Computed properties of Mg4I7Br (P3m1)

This crystal was modelled from MgBr2 (P-3m1) by replacing 87.5% of the Br by I in an ordered pattern.

Method
The geometry is from PBE+D3(BJ) (VASP, 370 eV cutoff) under symmetry constraints. Single-point runs followed with the hybrid PBE0@PBE (GPAW). Values from the machine-learned potential PET-OMAD-S+D3(BJ) follow a separate relaxation.

Computing times, on virtual CPUs of a shared server
Method | k-points | One run
PBE+D3(BJ) (VASP) | 4×4×4 | not given
r2SCAN+rVV10 (VASP) | 4×4×4 | not given
PBE0@PBE (GPAW) | 3×2×2 | 70 s on 4 CPUs
PET-OMAD-S+D3(BJ) | n/a | under 1 s on 1 CPU
One run is the wall time to compute the 12-atom cell from scratch, at fixed geometry with those k-points, plus any analysis of its bands, orbitals and charges, which differs between methods.

Spin-orbit coupling is left out of the properties listed below, though the crystal holds I. The formation energy's elemental references include the Br2 molecule and the I2 molecule.

Structure
The crystal is trigonal (P3m1). Its primitive cell in POSCAR format:
Mg4I7Br
1.0
0 0 -6.7938
4.0847 -7.0749 0
-4.0847 -7.0749 0
Mg I Br
4 7 1
Direct
0.995 0.9972 0.0056
0.995 0.9972 0.4972
0.0006 0.5 0
0.995 0.5056 0.4972
0.7494 0.8323 0.8339
0.7494 0.3339 0.8339
0.7494 0.3339 0.3323
0.2395 0.1667 0.6667
0.2473 0.1656 0.1672
0.2473 0.6672 0.6656
0.2473 0.6672 0.1672
0.7846 0.8333 0.3333

Properties
Property | PBE+D3(BJ) | PBE0@PBE | PET-OMAD-S+D3(BJ)
Band gap (eV) | 3.49 | 5.17 | n/a
Formation energy (eV/atom) | −1.409 | n/a | −1.460
Volume per atom (Å³) | 32.72 | n/a | 30.30
Mean static permittivity | 7.3 | n/a | n/a

In PBE+D3(BJ) the gap is indirect; the valence edge is mainly I p; the conduction edge is mainly Mg s and I p.

Stability
At 0 K, PBE+D3(BJ) finds no imaginary vibration at the zone centre. Its PBE+D3(BJ) energy of mixing from MgBr2 and MgI2 in the P-3m1 structure is +6 meV/atom.